Relaxed structures: Sr2Zn4In3Ge

In Sr2Zn4In3Ge, one In atom in 9 (4-fold site) was replaced by Tl or Pb. All runs used one cell of 30 atoms, in which the atoms and the lattice relaxed.

Sr2Zn4In3Ge (C222), relaxed in r2SCAN:
{"group": "C222", "cell": {"a": 6.36, "b": 6.37, "c": 11.411}, "sites": [["Ge", "2d", 0, 0, 0.5], ["In", "2c", 0, 0.5, 0.5], ["In", "4k", 0.25, 0.25, 0.134], ["Sr", "4k", 0.25, 0.25, 0.746], ["Zn", "2a", 0, 0, 0], ["Zn", "2b", 0, 0.5, 0], ["Zn", "4k", 0.25, 0.25, 0.3667]]}

Sr2Zn4In3Ge (C222), relaxed in PBEsol:
{"group": "C222", "cell": {"a": 6.302, "b": 6.307, "c": 11.325}, "sites": [["Ge", "2d", 0, 0, 0.5], ["In", "2c", 0, 0.5, 0.5], ["In", "4k", 0.25, 0.25, 0.1345], ["Sr", "4k", 0.25, 0.25, 0.7462], ["Zn", "2a", 0, 0, 0], ["Zn", "2b", 0, 0.5, 0], ["Zn", "4k", 0.25, 0.25, 0.3663]]}

Tl substituting for In (4-fold site) in Sr2Zn4In3Ge (C222), 1 in 9, relaxed in r2SCAN:
{"group": "C222", "cell": {"a": 6.396, "b": 19.198, "c": 11.356}, "sites": [["Ge", "2d", 0, 0, 0.5], ["Ge", "4h", 0, 0.3307, 0.5], ["In", "4h", 0, 0.1686, 0.5], ["In", "4k", 0.25, 0.25, 0.1318], ["In", "8l", 0.2496, 0.4171, 0.8657], ["Sr", "4k", 0.25, 0.25, 0.7486], ["Sr", "8l", 0.2499, 0.0834, 0.2548], ["Tl", "2c", 0, 0.5, 0.5], ["Zn", "2a", 0, 0, 0], ["Zn", "2b", 0, 0.5, 0], ["Zn", "4g", 0, 0.1656, 0], ["Zn", "4g", 0, 0.3343, 0], ["Zn", "4k", 0.25, 0.25, 0.3653], ["Zn", "8l", 0.2472, 0.0855, 0.6322]]}

Tl substituting for In (4-fold site) in Sr2Zn4In3Ge (C222), 1 in 9, relaxed in PBEsol:
{"group": "C222", "cell": {"a": 6.334, "b": 19.027, "c": 11.268}, "sites": [["Ge", "2d", 0, 0, 0.5], ["Ge", "4h", 0, 0.3311, 0.5], ["In", "4h", 0, 0.1683, 0.5], ["In", "4k", 0.25, 0.25, 0.1323], ["In", "8l", 0.2496, 0.4171, 0.8653], ["Sr", "4k", 0.25, 0.25, 0.7486], ["Sr", "8l", 0.2498, 0.0835, 0.2542], ["Tl", "2c", 0, 0.5, 0.5], ["Zn", "2a", 0, 0, 0], ["Zn", "2b", 0, 0.5, 0], ["Zn", "4g", 0, 0.1657, 0], ["Zn", "4g", 0, 0.3343, 0], ["Zn", "4k", 0.25, 0.25, 0.3651], ["Zn", "8l", 0.2473, 0.0853, 0.6326]]}

Pb substituting for In (4-fold site) in Sr2Zn4In3Ge (C222), 1 in 9, relaxed in r2SCAN:
{"group": "C222", "cell": {"a": 6.426, "b": 19.237, "c": 11.34}, "sites": [["Ge", "2d", 0, 0, 0.5], ["Ge", "4h", 0, 0.3298, 0.5], ["In", "4h", 0, 0.1694, 0.5], ["In", "4k", 0.25, 0.25, 0.1313], ["In", "8l", 0.2495, 0.417, 0.8662], ["Pb", "2c", 0, 0.5, 0.5], ["Sr", "4k", 0.25, 0.25, 0.7494], ["Sr", "8l", 0.2498, 0.0834, 0.2543], ["Zn", "2a", 0, 0, 0], ["Zn", "2b", 0, 0.5, 0], ["Zn", "4g", 0, 0.1654, 0], ["Zn", "4g", 0, 0.3343, 0], ["Zn", "4k", 0.25, 0.25, 0.365], ["Zn", "8l", 0.2436, 0.0865, 0.6325]]}

Pb substituting for In (4-fold site) in Sr2Zn4In3Ge (C222), 1 in 9, relaxed in PBEsol:
{"group": "C222", "cell": {"a": 6.364, "b": 19.063, "c": 11.252}, "sites": [["Ge", "2d", 0, 0, 0.5], ["Ge", "4h", 0, 0.3302, 0.5], ["In", "4h", 0, 0.1692, 0.5], ["In", "4k", 0.25, 0.25, 0.1316], ["In", "8l", 0.2494, 0.4171, 0.8657], ["Pb", "2c", 0, 0.5, 0.5], ["Sr", "4k", 0.25, 0.25, 0.7497], ["Sr", "8l", 0.2497, 0.0835, 0.2537], ["Zn", "2a", 0, 0, 0], ["Zn", "2b", 0, 0.5, 0], ["Zn", "4g", 0, 0.1653, 0], ["Zn", "4g", 0, 0.3343, 0], ["Zn", "4k", 0.25, 0.25, 0.3646], ["Zn", "8l", 0.2437, 0.0865, 0.6331]]}
